Crystal record: Ti7Ga2O6 (C2/m)

The starting structure is a calculated one from the Open Quantum Materials Database.

We optimised the atoms and lattice with plane-wave r2SCAN in our DFT code, keeping the symmetry. We then ran the hybrid HSE06 (our DFT code) on the result. For comparison we relaxed it with PBEsol (our DFT code) and the machine-learned potential PET-OMat-S.

Computing times, on virtual CPUs of a shared Intel Xeon server
Method | k-points | One run
r2SCAN (our DFT code) | 10×4×10 | 5.4 min on 1 CPU
PBEsol (our DFT code) | 10×4×10 | 2.2 min on 2 CPUs
TM (VASP) | 10×4×10 | not given
r2SCAN (our DFT code, second run) | 10×4×10 | 2 min on 2 CPUs
HSE06 (our DFT code) | 10×4×10 | 2.1 min on 12 CPUs
PET-OMat-S | n/a | under 1 s on 1 CPU
PBEsol+DMFT (w2dynamics) | 12×6×12 | not given
One run is the wall time to compute the 15-atom cell from scratch, at fixed geometry with those k-points, plus any analysis of its bands, orbitals and charges, which differs between methods. DMFT's k-points and times are for primitive cells, which can have fewer atoms, and one run covers its bands and all the iterations of its loop.

HSE06 tends to make a metal's bands too wide and its moments too large, so a GGA is often nearer to measurement. The density of states is a broadened average over interpolated bands, and can be 20% or more from the value at the Fermi level itself.

data_Ti7Ga2O6
_symmetry_space_group_name_H-M 'C2/m'
_symmetry_Int_Tables_number 12
_cell_length_a 17.245
_cell_length_b 2.962
_cell_length_c 7.216
_cell_angle_alpha 90
_cell_angle_beta 105.84
_cell_angle_gamma 90
loop_
_atom_site_label
_atom_site_fract_x
_atom_site_fract_y
_atom_site_fract_z
O1 0.2342 0 0.1476
O2 0.3108 0 0.5413
O3 0.5808 0 0.117
Ti1 0 0 0
Ti2 0.2102 0 0.6545
Ti3 0.3385 0 0.0391
Ti4 0.5742 0 0.3804
Ga1 0.0619 0 0.6874

Property | Method and value
Formation energy (eV/atom) | r2SCAN gives −2.360, PBEsol gives −2.262
Volume per atom (Å³) | r2SCAN gives 11.82, PBEsol gives 11.60, PET-OMat-S gives 12.08
Bulk modulus (GPa) | PET-OMat-S gives 160
Density of states within 0.4 eV of E_F (states/eV per atom) | r2SCAN gives 0.39, HSE06 gives 0.24, PBEsol gives 0.44

It has no band gap in r2SCAN, and the states at the Fermi level are mainly Ti d. It has none in HSE06 either. Dynamical mean-field theory (PBEsol+DMFT in w2dynamics; U = 4.6 eV and J = 0.57 eV on Ti d; a static U of 8 eV on O p) describes the paramagnet at 600 K. Such results depend on U and J, and some true Mott insulators stay metals. The paramagnet is a Fermi liquid. It has a mass enhancement of 1.3 and no large unscreened d moment.

At 0 K, PET-OMat-S finds no imaginary vibration in a supercell of 60 atoms.